Relaxed structures: InAl3PAs3

In InAl3PAs3, every P atom was replaced by N or Sb. Each began in the structure of InAl3PAs3, and the atoms and the lattice relaxed within its symmetry.

InAl3NAs3 (Cm), relaxed in PBEsol (VASP):
{"group": "Cm", "cell": {"a": 7.78, "b": 7.72, "c": 6.56, "beta": 125.32}, "sites": [["Al", "2a", 0.0191, 0.5, 0.96], ["Al", "4b", 0.012, 0.2938, 0.5306], ["As", "2a", 0.1307, 0, 0.7337], ["As", "4b", 0.1347, 0.268, 0.2639], ["In", "2a", 0.4586, 0.5, 0.9841], ["N", "2a", 0.0983, 0.5, 0.733]]}

InAl3SbAs3 (Cm), relaxed in PBEsol (VASP):
{"group": "Cm", "cell": {"a": 8.333, "b": 8.353, "c": 7.189, "beta": 125.12}, "sites": [["Al", "2a", 0.0182, 0.5, 0.0115], ["Al", "4b", 0.4947, 0.2374, 0.4909], ["As", "2a", 0.107, 0.5, 0.7396], ["As", "4b", 0.1306, 0.2615, 0.2599], ["In", "2a", 0.4916, 0.5, 0.0068], ["Sb", "2a", 0.1327, 0, 0.7404]]}
